Crystal record: SnTiMoSe6 (P3m1)

SnTiMoSe6 was derived from SnVMoSe6 (P3m1; itself made from SnSe2 by substitution) by replacing V by Nb, then replacing Nb by Ti.

Method
Structure relaxed by rev-vdW-DF2 in the program VASP.

Computing times, on virtual CPUs of a shared server
Method | k-points | One run
rev-vdW-DF2 (VASP) | 10×10×2 | 2 min on 8 CPUs
One run is the wall time to compute the 9-atom cell from scratch, at fixed geometry with those k-points, plus any analysis of its bands, orbitals and charges, which differs between methods.

A machine-learned potential finds that this structure, once disturbed, distorts and gains at least 56 meV per atom.

Properties
Property | rev-vdW-DF2
Formation energy (eV/atom) | −0.575
Volume per atom (Å³) | 22.58

It has no band gap in rev-vdW-DF2.

Structure
The crystal is trigonal (P3m1). Its primitive cell in fractional coordinates:
a, b, c = 3.59, 3.59, 18.204 Å; α, β, γ = 90°, 90°, 120°
Ti 0 0 0.6614
Se 0.6667 0.3333 0.2517
Se 0.3333 0.6667 0.0942
Se 0.6667 0.3333 0.5774
Se 0.3333 0.6667 0.4235
Se 0.6667 0.3333 0.9084
Se 0.3333 0.6667 0.7447
Mo 0 0 0.3377
Sn 0 0 0.001

Ti has 6 Se at 2.57 to 2.58 Å; Sn has 6 Se at 2.67 to 2.68 Å; Mo has 6 Se at 2.60 Å.